Computed properties of Hf2Si3C5 (R3m)

Hf2Si3C5 was modelled from Ge2Si3C5 (R3m; itself made from Si by substitution) by replacing Ge by Hf.

How was it computed?
VASP relaxed the cell in rev-vdW-DF2, with PBE PAW potentials (C, Si, Hf_pv), a 520 eV cutoff, Gaussian smearing of 0.1 eV.

Computing times, on virtual CPUs of a shared server
Method | k-points | One run
rev-vdW-DF2 (VASP) | 11×11×11 | 2.9 min on 6 CPUs
r2SCAN+rVV10 (VASP) | 11×11×11 | 9.4 min on 4 CPUs
One run is the wall time to compute the 10-atom cell from scratch, at fixed geometry with those k-points, plus any analysis of its bands, orbitals and charges, which differs between methods.

A machine-learned potential finds that this structure, once disturbed, distorts and gains at least 158 meV per atom. The density of states is a broadened average over interpolated bands, and can be 20% or more from the value at the Fermi level itself. The formation energy's elemental references include diamond-cubic C.

Where are the atoms?
data_Hf2Si3C5
_symmetry_space_group_name_H-M 'R3m'
_symmetry_Int_Tables_number 160
_cell_length_a 3.066
_cell_length_b 3.066
_cell_length_c 46.158
_cell_angle_alpha 90
_cell_angle_beta 90
_cell_angle_gamma 120
loop_
_atom_site_label
_atom_site_fract_x
_atom_site_fract_y
_atom_site_fract_z
C1 0 0 0.2929
C2 0 0 0.9059
C3 0 0 0.1388
C4 0 0 0.7608
C5 0 0 0.1062
Si1 0 0 0.9469
Si2 0 0 0.4881
Si3 0 0 0.7202
Hf1 0 0 0.5499
Hf2 0 0 0.3401

What does the calculation predict?
Property | rev-vdW-DF2
Formation energy (eV/atom) | 0.377
Volume per atom (Å³) | 12.53
Density of states at E_F (states/eV per atom) | 0.27

It has no band gap in rev-vdW-DF2.

What is known of its stability?
In rev-vdW-DF2 it is unstable against its elements.